Relaxed structures: SnSi8C

In SnSi8C, every Sn atom was replaced by Ge or Pb. Each began in the structure of SnSi8C, and the atoms and the lattice relaxed within its symmetry.

GeSi8C (R3m), relaxed in PBEsol (VASP):
{"group": "R3m", "cell": {"a": 3.717, "c": 45.876}, "sites": [["C", "3a", 0, 0, 0.4993], ["Ge", "3a", 0, 0, 0.1045], ["Si", "3a", 0, 0, 0.0527], ["Si", "3a", 0, 0, 0.247], ["Si", "3a", 0, 0, 0.2981], ["Si", "3a", 0, 0, 0.4579], ["Si", "3a", 0, 0, 0.6498], ["Si", "3a", 0, 0, 0.701], ["Si", "3a", 0, 0, 0.8443], ["Si", "3a", 0, 0, 0.8954]]}

PbSi8C (R3m), unstable to distortion according to a learned potential, relaxed in PBEsol (VASP):
{"group": "R3m", "cell": {"a": 3.768, "c": 47.518}, "sites": [["C", "3a", 0, 0, 0.5042], ["Pb", "3a", 0, 0, 0.1024], ["Si", "3a", 0, 0, 0.0468], ["Si", "3a", 0, 0, 0.2471], ["Si", "3a", 0, 0, 0.2967], ["Si", "3a", 0, 0, 0.4649], ["Si", "3a", 0, 0, 0.6471], ["Si", "3a", 0, 0, 0.6967], ["Si", "3a", 0, 0, 0.8474], ["Si", "3a", 0, 0, 0.8968]]}

GeSi8C (R3m), held on the lattice of SnSi8C, relaxed in r2SCAN (VASP):
{"group": "R3m", "cell": {"a": 3.788, "c": 46.888}, "sites": [["C", "3a", 0, 0, 0.5015], ["Ge", "3a", 0, 0, 0.8954], ["Si", "3a", 0, 0, 0.1043], ["Si", "3a", 0, 0, 0.1554], ["Si", "3a", 0, 0, 0.2989], ["Si", "3a", 0, 0, 0.3502], ["Si", "3a", 0, 0, 0.5425], ["Si", "3a", 0, 0, 0.7016], ["Si", "3a", 0, 0, 0.7529], ["Si", "3a", 0, 0, 0.9475]]}

GeSi8C (R3m), held on the lattice of SnSi8C, relaxed in PBEsol (VASP):
{"group": "R3m", "cell": {"a": 3.769, "c": 46.939}, "sites": [["C", "3a", 0, 0, 0.4988], ["Ge", "3a", 0, 0, 0.1046], ["Si", "3a", 0, 0, 0.0527], ["Si", "3a", 0, 0, 0.247], ["Si", "3a", 0, 0, 0.2982], ["Si", "3a", 0, 0, 0.4579], ["Si", "3a", 0, 0, 0.6499], ["Si", "3a", 0, 0, 0.701], ["Si", "3a", 0, 0, 0.8444], ["Si", "3a", 0, 0, 0.8954]]}
